Computed properties of Ca3Ag2Cu (Cmmm)

Ca3Ag2Cu was built from Ca3Ag2Zn (Cmmm) by replacing Zn by Cu.

How was it computed?
Structure relaxed by r2SCAN in our DFT code. Relaxed separately: the hybrid HSE06 (our DFT code).

Computing times, on virtual CPUs of a shared AMD EPYC server
Method | k-points | One run
r2SCAN (our DFT code) | 7×7×10 | 76 s on 1 CPU
LAK (VASP) | 7×7×10 | not given
HSE06 (our DFT code) | 6×6×8 | 58 s on 6 CPUs
One run is the wall time to compute the 6-atom cell from scratch, at fixed geometry with those k-points, plus any analysis of its bands, orbitals and charges, which differs between methods.

The plasma energy is the unscreened one, from the bands' slopes on the Fermi surface, which was sampled on a fine grid of its own, and not on the k-mesh. It is not the plasmon's energy, which is shifted by transitions between bands. Among metals that have been measured, Drude fits to optical data mostly come within 10% of such values for simple and noble metals. They are up to about 40% lower for transition metals and their compounds, and lower still for strongly correlated ones. The mean over directions is a root mean square. The resistivity is only the part that phonons cause in a perfect, ordered crystal, by the Boltzmann equation with harmonic phonons and no thermal expansion. In tests, half of 74 compounds measured 1.1 to 2 times r2SCAN's value, or 1.2 to 2.1 times PBEsol's, in part from their defects. A quarter measured more, carbides often several times as much, and a few about a third less than was computed. The mean over directions is the inverse of the mean conductivity, and is near a polycrystal's value. HSE06 tends to make a metal's bands too wide and its moments too large, so a GGA is often nearer to measurement.

Where are the atoms?
Orthorhombic, Cmmm (No. 65), with a = 5.158 Å, b = 15.432 Å, c = 3.623 Å
Ca 2a (0, 0, 0), 4i (0, 0.3390, 0)
Cu 2c (0, 1/2, 1/2)
Ag 4j (0, 0.1706, 1/2)

What does the calculation predict?
Formation energy (eV/atom): r2SCAN gives −0.180, HSE06 gives −0.177
Volume per atom (Å³): r2SCAN gives 24.03, HSE06 gives 25.50
Resistivity from phonons at 300 K (mean over directions), in μΩ cm: r2SCAN gives 13.1
Drude plasma energy (mean over directions), in eV: r2SCAN gives 6.22

It has no band gap in r2SCAN. It has none in HSE06 either. LDA in the program VASP disagrees on the volume per atom, giving 21.97 Å³.

What is known of its stability?
At 0 K, r2SCAN finds no imaginary vibration in a supercell of 96 atoms.